CaEu2Al6Ge6 (P-31m)

This crystal was built from EuAl2Ge2 (P-3m1) by replacing 33.3% of the Eu by La in an ordered pattern, then replacing La by Ca.

PBEsol: plane-wave DFT (VASP), gave the structure
PET-OMat-S: machine-learned potential, relaxed for itself
r2SCAN: meta-GGA DFT (VASP), at the PBEsol geometry

Computing times, on virtual CPUs of a shared Intel Xeon server
Method | k-points | One run
PBEsol (VASP) | 5×5×5 | 6.9 min on 16 CPUs
r2SCAN (VASP) | 5×5×5 | 61 min on 8 CPUs
PET-OMat-S | n/a | under 1 s on 1 CPU
One run is the wall time to compute the 15-atom cell from scratch, at fixed geometry with those k-points, plus any analysis of its bands, orbitals and charges, which differs between methods.

PBEsol: Without U the 4f levels lie too near the Fermi level. r2SCAN: Without U the 4f levels lie too near the Fermi level. The density of states is a broadened average over interpolated bands, and can be 20% or more from the value at the Fermi level itself. The spins were started parallel, and another order may lie lower.

data_CaEu2Al6Ge6
_symmetry_space_group_name_H-M 'P-31m'
_symmetry_Int_Tables_number 162
_cell_length_a 7.269
_cell_length_b 7.269
_cell_length_c 6.98
_cell_angle_alpha 90
_cell_angle_beta 90
_cell_angle_gamma 120
loop_
_atom_site_label
_atom_site_fract_x
_atom_site_fract_y
_atom_site_fract_z
Al1 0 0.3337 0.6327
Ge1 0 0.3326 0.2586
Ca1 0 0 0
Eu1 0.3333 0.6667 0

At 0 K, PET-OMat-S finds no imaginary vibration at the zone centre.

Property | PBEsol | PET-OMat-S | r2SCAN
Formation energy (eV/atom) | −0.452 | −0.424 | n/a
Spin moment per atom (μB) | 0.91 | n/a | 0.92
Volume per atom (Å³) | 21.29 | 22.23 | n/a
Bulk modulus (GPa) | n/a | 55 | n/a
Density of states within 0.4 eV of E_F (states/eV per atom) | 1.06 | n/a | 0.93

It has no band gap in PBEsol, and the states at the Fermi level are mainly Eu f.